Relaxed structures: BiSbTe3

Hydrostatic pressure was applied to BiSbTe3. The atoms and the lattice relaxed at each pressure.

BiSbTe3 (P2/m), relaxed in SCAN+rVV10 (VASP):
{"group": "P2/m", "cell": {"a": 7.525, "b": 4.337, "c": 10.537, "beta": 103.85}, "sites": [["Bi", "2n", 0.1011, 0.5, 0.8018], ["Sb", "2m", 0.399, 0, 0.1918], ["Te", "1a", 0, 0, 0], ["Te", "1e", 0.5, 0.5, 0], ["Te", "2m", 0.2207, 0, 0.6338], ["Te", "2n", 0.2957, 0.5, 0.3593]]}

BiSbTe3 (P2/m), relaxed in HSE06+D3(BJ) (our DFT code):
{"group": "P2/m", "cell": {"a": 7.397, "b": 4.261, "c": 10.245, "beta": 104.0}, "sites": [["Bi", "2n", 0.1018, 0.5, 0.7995], ["Sb", "2m", 0.4007, 0, 0.1966], ["Te", "1a", 0, 0, 0], ["Te", "1e", 0.5, 0.5, 0], ["Te", "2m", 0.2182, 0, 0.6266], ["Te", "2n", 0.2973, 0.5, 0.3652]]}

BiSbTe3 (P2/m), relaxed in optB88-vdW (CP2K):
{"group": "P2/m", "cell": {"a": 7.718, "b": 4.451, "c": 10.675, "beta": 103.95}, "sites": [["Bi", "2n", 0.1021, 0.5, 0.8019], ["Sb", "2m", 0.3998, 0, 0.1953], ["Te", "1a", 0, 0, 0], ["Te", "1e", 0.5, 0.5, 0], ["Te", "2m", 0.2188, 0, 0.632], ["Te", "2n", 0.294, 0.5, 0.3622]]}

BiSbTe3 (P2/m), at 0.5 GPa, relaxed in r2SCAN+D3(BJ) (our DFT code):
{"group": "P2/m", "cell": {"a": 7.498, "b": 4.32, "c": 10.602, "beta": 103.73}, "sites": [["Bi", "2n", 0.1025, 0.5, 0.8036], ["Sb", "2m", 0.3995, 0, 0.1924], ["Te", "1a", 0, 0, 0], ["Te", "1e", 0.5, 0.5, 0], ["Te", "2m", 0.2219, 0, 0.6369], ["Te", "2n", 0.2947, 0.5, 0.3562]]}

BiSbTe3 (P2/m), at 0.5 GPa, relaxed in rVV10 (our DFT code):
{"group": "P2/m", "cell": {"a": 7.67, "b": 4.423, "c": 10.547, "beta": 104.06}, "sites": [["Bi", "2n", 0.1013, 0.5, 0.7996], ["Sb", "2m", 0.4008, 0, 0.1976], ["Te", "1a", 0, 0, 0], ["Te", "1e", 0.5, 0.5, 0], ["Te", "2m", 0.218, 0, 0.6286], ["Te", "2n", 0.2955, 0.5, 0.3647]]}

BiSbTe3 (P2/m), at 0.5 GPa, relaxed in r2SCAN+D4 (VASP):
{"group": "P2/m", "cell": {"a": 7.509, "b": 4.327, "c": 10.651, "beta": 103.67}, "sites": [["Bi", "2n", 0.1028, 0.5, 0.8045], ["Sb", "2m", 0.3992, 0, 0.1915], ["Te", "1a", 0, 0, 0], ["Te", "1e", 0.5, 0.5, 0], ["Te", "2m", 0.2224, 0, 0.6384], ["Te", "2n", 0.2943, 0.5, 0.3549]]}

BiSbTe3 (P2/m), at 0.5 GPa, relaxed in SCAN+rVV10 (VASP):
{"group": "P2/m", "cell": {"a": 7.508, "b": 4.327, "c": 10.403, "beta": 104.01}, "sites": [["Bi", "2n", 0.1004, 0.5, 0.7997], ["Sb", "2m", 0.3998, 0, 0.1937], ["Te", "1a", 0, 0, 0], ["Te", "1e", 0.5, 0.5, 0], ["Te", "2m", 0.2187, 0, 0.629], ["Te", "2n", 0.2968, 0.5, 0.3635]]}

BiSbTe3 (P2/m), at 0.5 GPa, relaxed in HSE06+D3(BJ) (our DFT code):
{"group": "P2/m", "cell": {"a": 7.375, "b": 4.248, "c": 10.199, "beta": 104.04}, "sites": [["Bi", "2n", 0.1016, 0.5, 0.7989], ["Sb", "2m", 0.4009, 0, 0.1971], ["Te", "1a", 0, 0, 0], ["Te", "1e", 0.5, 0.5, 0], ["Te", "2m", 0.2177, 0, 0.625], ["Te", "2n", 0.2977, 0.5, 0.3665]]}

BiSbTe3 (P2/m), at 0.5 GPa, relaxed in optB88-vdW (CP2K):
{"group": "P2/m", "cell": {"a": 7.694, "b": 4.437, "c": 10.575, "beta": 104.06}, "sites": [["Bi", "2n", 0.1016, 0.5, 0.8005], ["Sb", "2m", 0.4002, 0, 0.1965], ["Te", "1a", 0, 0, 0], ["Te", "1e", 0.5, 0.5, 0], ["Te", "2m", 0.2174, 0, 0.6289], ["Te", "2n", 0.2949, 0.5, 0.3648]]}

BiSbTe3 (P2/m), at 1 GPa, relaxed in r2SCAN+D3(BJ) (our DFT code):
{"group": "P2/m", "cell": {"a": 7.476, "b": 4.306, "c": 10.517, "beta": 103.81}, "sites": [["Bi", "2n", 0.1021, 0.5, 0.8024], ["Sb", "2m", 0.3999, 0, 0.1934], ["Te", "1a", 0, 0, 0], ["Te", "1e", 0.5, 0.5, 0], ["Te", "2m", 0.2208, 0, 0.6341], ["Te", "2n", 0.2954, 0.5, 0.3587]]}

BiSbTe3 (P2/m), at 1 GPa, relaxed in rVV10 (our DFT code):
{"group": "P2/m", "cell": {"a": 7.644, "b": 4.407, "c": 10.488, "beta": 104.1}, "sites": [["Bi", "2n", 0.1011, 0.5, 0.7989], ["Sb", "2m", 0.401, 0, 0.1981], ["Te", "1a", 0, 0, 0], ["Te", "1e", 0.5, 0.5, 0], ["Te", "2m", 0.2173, 0, 0.6268], ["Te", "2n", 0.296, 0.5, 0.3662]]}

BiSbTe3 (P2/m), at 1 GPa, relaxed in r2SCAN+D4 (VASP):
{"group": "P2/m", "cell": {"a": 7.489, "b": 4.314, "c": 10.557, "beta": 103.77}, "sites": [["Bi", "2n", 0.1024, 0.5, 0.8031], ["Sb", "2m", 0.3996, 0, 0.1927], ["Te", "1a", 0, 0, 0], ["Te", "1e", 0.5, 0.5, 0], ["Te", "2m", 0.2213, 0, 0.6352], ["Te", "2n", 0.2951, 0.5, 0.3577]]}

BiSbTe3 (P2/m), at 1 GPa, relaxed in SCAN+rVV10 (VASP):
{"group": "P2/m", "cell": {"a": 7.489, "b": 4.315, "c": 10.31, "beta": 104.09}, "sites": [["Bi", "2n", 0.1002, 0.5, 0.7984], ["Sb", "2m", 0.4, 0, 0.1949], ["Te", "1a", 0, 0, 0], ["Te", "1e", 0.5, 0.5, 0], ["Te", "2m", 0.2177, 0, 0.6259], ["Te", "2n", 0.2974, 0.5, 0.3663]]}

BiSbTe3 (P2/m), at 1 GPa, relaxed in HSE06+D3(BJ) (our DFT code):
{"group": "P2/m", "cell": {"a": 7.353, "b": 4.235, "c": 10.157, "beta": 104.06}, "sites": [["Bi", "2n", 0.1015, 0.5, 0.7984], ["Sb", "2m", 0.401, 0, 0.1975], ["Te", "1a", 0, 0, 0], ["Te", "1e", 0.5, 0.5, 0], ["Te", "2m", 0.2171, 0, 0.6235], ["Te", "2n", 0.2981, 0.5, 0.3678]]}

BiSbTe3 (P2/m), at 1 GPa, relaxed in optB88-vdW (CP2K):
{"group": "P2/m", "cell": {"a": 7.67, "b": 4.424, "c": 10.501, "beta": 104.11}, "sites": [["Bi", "2n", 0.1014, 0.5, 0.7997], ["Sb", "2m", 0.4005, 0, 0.1972], ["Te", "1a", 0, 0, 0], ["Te", "1e", 0.5, 0.5, 0], ["Te", "2m", 0.2166, 0, 0.6266], ["Te", "2n", 0.2954, 0.5, 0.3668]]}

BiSbTe3 (P2/m), at 1.5 GPa, relaxed in r2SCAN+D3(BJ) (our DFT code):
{"group": "P2/m", "cell": {"a": 7.457, "b": 4.292, "c": 10.449, "beta": 103.89}, "sites": [["Bi", "2n", 0.1019, 0.5, 0.8014], ["Sb", "2m", 0.4001, 0, 0.1942], ["Te", "1a", 0, 0, 0], ["Te", "1e", 0.5, 0.5, 0], ["Te", "2m", 0.22, 0, 0.6317], ["Te", "2n", 0.296, 0.5, 0.3606]]}

BiSbTe3 (P2/m), at 1.5 GPa, relaxed in rVV10 (our DFT code):
{"group": "P2/m", "cell": {"a": 7.62, "b": 4.392, "c": 10.437, "beta": 104.13}, "sites": [["Bi", "2n", 0.1009, 0.5, 0.7983], ["Sb", "2m", 0.4011, 0, 0.1985], ["Te", "1a", 0, 0, 0], ["Te", "1e", 0.5, 0.5, 0], ["Te", "2m", 0.2168, 0, 0.6252], ["Te", "2n", 0.2964, 0.5, 0.3675]]}

BiSbTe3 (P2/m), at 1.5 GPa, relaxed in r2SCAN+D4 (VASP):
{"group": "P2/m", "cell": {"a": 7.467, "b": 4.301, "c": 10.481, "beta": 103.84}, "sites": [["Bi", "2n", 0.1021, 0.5, 0.802], ["Sb", "2m", 0.3999, 0, 0.1936], ["Te", "1a", 0, 0, 0], ["Te", "1e", 0.5, 0.5, 0], ["Te", "2m", 0.2203, 0, 0.6326], ["Te", "2n", 0.2958, 0.5, 0.3599]]}

BiSbTe3 (P2/m), at 1.5 GPa, relaxed in SCAN+rVV10 (VASP):
{"group": "P2/m", "cell": {"a": 7.472, "b": 4.303, "c": 10.222, "beta": 104.14}, "sites": [["Bi", "2n", 0.1004, 0.5, 0.797], ["Sb", "2m", 0.3999, 0, 0.1961], ["Te", "1a", 0, 0, 0], ["Te", "1e", 0.5, 0.5, 0], ["Te", "2m", 0.217, 0, 0.6226], ["Te", "2n", 0.2976, 0.5, 0.3692]]}

BiSbTe3 (P2/m), at 1.5 GPa, relaxed in HSE06+D3(BJ) (our DFT code):
{"group": "P2/m", "cell": {"a": 7.33, "b": 4.225, "c": 10.122, "beta": 104.04}, "sites": [["Bi", "2n", 0.1013, 0.5, 0.7981], ["Sb", "2m", 0.4013, 0, 0.1977], ["Te", "1a", 0, 0, 0], ["Te", "1e", 0.5, 0.5, 0], ["Te", "2m", 0.2167, 0, 0.6225], ["Te", "2n", 0.2984, 0.5, 0.3687]]}

BiSbTe3 (P2/m), at 1.5 GPa, relaxed in optB88-vdW (CP2K):
{"group": "P2/m", "cell": {"a": 7.645, "b": 4.409, "c": 10.442, "beta": 104.15}, "sites": [["Bi", "2n", 0.1012, 0.5, 0.799], ["Sb", "2m", 0.4007, 0, 0.1977], ["Te", "1a", 0, 0, 0], ["Te", "1e", 0.5, 0.5, 0], ["Te", "2m", 0.216, 0, 0.6248], ["Te", "2n", 0.2959, 0.5, 0.3682]]}
